Crystal record: Li2TlGaSe4 (I-4)

The starting structure is a calculated one from the Open Quantum Materials Database.

Structure relaxed by r2SCAN in our DFT code. Also run on that structure: G0W0@PBEsol (VASP). Relaxed separately: PBEsol (our DFT code).

Computing times, on virtual CPUs of a shared AMD EPYC server
Method | k-points | One run
r2SCAN (our DFT code) | 6×6×6 | 1.9 min on 1 CPU
PBEsol (our DFT code) | 6×6×6 | 58 s on 1 CPU
r2SCAN+D4 (our DFT code) | 6×6×6 | 51 s on 1 CPU
HISS (our DFT code) | 4×4×4 | 79 s on 2 CPUs
HSE06 (our DFT code) | 4×4×4 | 73 s on 2 CPUs
G0W0@PBEsol (VASP) | 3×3×3 | not given
evGW0@r2SCAN (VASP) | 3×3×3 | not given
One run is the wall time to compute the 8-atom cell from scratch, at fixed geometry with those k-points, plus any analysis of its bands, orbitals and charges, which differs between methods.

The G0W0@PBEsol gap is rough, as its basis and k-mesh aren't fully converged. Spin-orbit coupling is left out of the properties listed below, though the crystal holds Tl.

The crystal is tetragonal (I-4). Its primitive cell in extended XYZ format, in Å:
8
Lattice="-2.9714 2.9714 5.7363 2.9714 -2.9714 5.7363 2.9714 2.9714 -5.7363" pbc="T T T"
Li 0 0 0
Li 2.971 0 2.868
Ga 0 2.971 2.868
Se -1.481 1.613 4.205
Se 1.613 1.481 7.268
Se 4.453 1.358 -1.532
Se 1.358 1.49 1.532
Tl 0 0 5.736

Li has 4 Se at 2.53 to 2.57 Å; Tl has 4 Se at 2.67 Å; Ga has 4 Se at 2.41 Å.

Band gap (eV): r2SCAN gives 1.67, G0W0@PBEsol gives 2.25, PBEsol gives 1.30
Formation energy (eV/atom): r2SCAN gives −0.901, PBEsol gives −0.739
Volume per atom (Å³): r2SCAN gives 25.32, PBEsol gives 24.86
Mean static permittivity: r2SCAN gives 10.3, PBEsol gives 11.1
Bulk modulus (GPa): PBEsol gives 34
Harmonic-mean electron mass (m_e): r2SCAN gives 0.271, PBEsol gives 0.213

In r2SCAN the gap is direct; the valence edge is mainly Se p; the conduction edge is mainly Se p and Tl s. The self-consistent evGW0@r2SCAN in the program VASP gives a band gap of 2.65 eV.

At 0 K, r2SCAN finds no imaginary vibration at the zone centre.